Relaxed structures: FeCoTe2

Sheets with different numbers of (001) layers were taken from layered FeCoTe2, stacked as in the bulk. Each sheet stands free in vacuum, and its atoms and in-plane lattice relaxed.

A sheet of FeCoTe2 (P-4m2), 1 layer, relaxed in rev-vdW-DF2 (VASP) (doubtful):
4
Lattice="3.7762 0 0 0 3.7762 0 0 0 16.1608" pbc="T T F"
Te 0 1.888 6.496
Co 0 0 8.08
Fe 1.888 1.888 8.08
Te 1.888 0 9.665

A sheet of FeCoTe2 (P-4m2), 2 layers, relaxed in rev-vdW-DF2 (VASP) (doubtful):
8
Lattice="3.7803 0 0 0 3.7803 0 0 0 22.1141" pbc="T T F"
Te 0 1.89 6.49
Co 0 0 8.07
Fe 1.89 1.89 8.072
Te 1.89 0 9.655
Te 0 1.89 12.459
Co 0 0 14.044
Fe 1.89 1.89 14.042
Te 1.89 0 15.624

A sheet of FeCoTe2 (P-4m2), 3 layers, relaxed in rev-vdW-DF2 (VASP) (doubtful):
12
Lattice="3.7811 0 0 0 3.7811 0 0 0 28.0674" pbc="T T F"
Te 0 1.891 6.485
Co 0 0 8.065
Fe 1.891 1.891 8.067
Te 1.891 0 9.65
Te 0 1.891 12.451
Co 0 0 14.034
Fe 1.891 1.891 14.034
Te 1.891 0 15.616
Te 0 1.891 18.417
Co 0 0 20.002
Fe 1.891 1.891 20
Te 1.891 0 21.582
